Relaxed structures: BaAgBiS3

In BaAgBiS3, every Ag atom was replaced by Na, Cu or Au. Each began in the structure of BaAgBiS3, and the atoms and the lattice relaxed within its symmetry.

BaAgBiS3 (P21/m), relaxed in PBEsol (VASP):
{"group": "P2_1/m", "cell": {"a": 8.443, "b": 4.115, "c": 9.048, "beta": 104.61}, "sites": [["Ag", "2e", 0.0901, 0.75, 0.0929], ["Ba", "2e", 0.1947, 0.75, 0.7445], ["Bi", "2e", 0.3268, 0.25, 0.3418], ["S", "2e", 0.1049, 0.75, 0.3773], ["S", "2e", 0.2354, 0.25, 0.015], ["S", "2e", 0.4427, 0.25, 0.658]]}

BaNaBiS3 (P21/m), relaxed in PBEsol (VASP):
{"group": "P2_1/m", "cell": {"a": 8.315, "b": 4.253, "c": 9.222, "beta": 107.28}, "sites": [["Ba", "2e", 0.2287, 0.75, 0.7553], ["Bi", "2e", 0.3149, 0.25, 0.3537], ["Na", "2e", 0.1023, 0.75, 0.0973], ["S", "2e", 0.0996, 0.75, 0.3865], ["S", "2e", 0.2446, 0.25, 0.016], ["S", "2e", 0.458, 0.25, 0.6592]]}

BaCuBiS3 (P21/m), relaxed in PBEsol (VASP):
{"group": "P2_1/m", "cell": {"a": 8.62, "b": 4.002, "c": 8.748, "beta": 103.99}, "sites": [["Ba", "2e", 0.1819, 0.75, 0.7414], ["Bi", "2e", 0.3329, 0.25, 0.3372], ["Cu", "2e", 0.0802, 0.75, 0.0883], ["S", "2e", 0.1105, 0.75, 0.3635], ["S", "2e", 0.1983, 0.25, 0.0159], ["S", "2e", 0.4394, 0.25, 0.67]]}

BaAuBiS3 (P21/m), relaxed in PBEsol (VASP):
{"group": "P2_1/m", "cell": {"a": 8.296, "b": 3.919, "c": 9.548, "beta": 110.04}, "sites": [["Au", "2e", 0.108, 0.25, 0.9969], ["Ba", "2e", 0.4753, 0.75, 0.7465], ["Bi", "2e", 0.0818, 0.25, 0.3443], ["S", "2e", 0.1619, 0.25, 0.6345], ["S", "2e", 0.2811, 0.75, 0.9909], ["S", "2e", 0.3245, 0.75, 0.3941]]}

BaNaBiS3 (P21/m), held on the lattice of BaAgBiS3, relaxed in r2SCAN (VASP):
{"group": "P2_1/m", "cell": {"a": 8.548, "b": 4.172, "c": 9.195, "beta": 105.12}, "sites": [["Ba", "2e", 0.2143, 0.75, 0.7473], ["Bi", "2e", 0.3224, 0.25, 0.3473], ["Na", "2e", 0.0942, 0.75, 0.0951], ["S", "2e", 0.1073, 0.75, 0.3831], ["S", "2e", 0.2364, 0.25, 0.0146], ["S", "2e", 0.4494, 0.25, 0.6564]]}

BaNaBiS3 (P21/m), held on the lattice of BaAgBiS3, relaxed in PBEsol (VASP):
{"group": "P2_1/m", "cell": {"a": 8.443, "b": 4.115, "c": 9.048, "beta": 104.61}, "sites": [["Ba", "2e", 0.214, 0.75, 0.7471], ["Bi", "2e", 0.3214, 0.25, 0.3477], ["Na", "2e", 0.0934, 0.75, 0.0963], ["S", "2e", 0.1035, 0.75, 0.3868], ["S", "2e", 0.2408, 0.25, 0.0138], ["S", "2e", 0.45, 0.25, 0.6593]]}
